La4SeS4 (C2/m)

This crystal was built from Sc4SeS4 (C2/m) by replacing Sc by La.

Method
Structure relaxed by r2SCAN in the program VASP. Relaxed separately: PBEsol (VASP) and the machine-learned potential PET-MAD-S 1.6.

Computing times, on virtual CPUs of a shared AMD EPYC server
Method | k-points | One run
r2SCAN (VASP) | 9×9×9 | 6.9 min on 16 CPUs
PBEsol (VASP) | 9×9×9 | 4.1 min on 16 CPUs
v2-sregTM (VASP) | 9×9×9 | 5 min on 16 CPUs
PET-MAD-S 1.6 | n/a | under 1 s on 1 CPU
One run is the wall time to compute the 9-atom cell from scratch, at fixed geometry with those k-points, plus any analysis of its bands, orbitals and charges, which differs between methods.

The formation energy's elemental references include the S8 molecule. The density of states is a broadened average over interpolated bands, and can be 20% or more from the value at the Fermi level itself.

Structure
The crystal is monoclinic, C2/m (No. 12), with a = 14.070 Å, b = 4.211 Å, c = 10.572 Å, β = 121.8°. Its sites are S 4i (0.8022, 0, 0.1955), 4i (0.6162, 0, 0.3830); La 4i (0.2182, 0, 0.3075), 4i (0.4023, 0, 0.1093); Se 2a (0, 0, 0).

Properties
Property | Method and value
Formation energy (eV/atom) | r2SCAN gives −2.400, PBEsol gives −2.116, PET-MAD-S 1.6 gives −2.417
Volume per atom (Å³) | r2SCAN gives 29.58, PBEsol gives 28.46, PET-MAD-S 1.6 gives 29.86
Bulk modulus (GPa) | PET-MAD-S 1.6 gives 55
Density of states at E_F (states/eV per atom) | r2SCAN gives 0.47, PBEsol gives 0.47

It has no band gap in r2SCAN, and the states at the Fermi level are mainly La d.

Stability
At 0 K, PET-MAD-S 1.6 finds no imaginary vibration in a supercell of 72 atoms.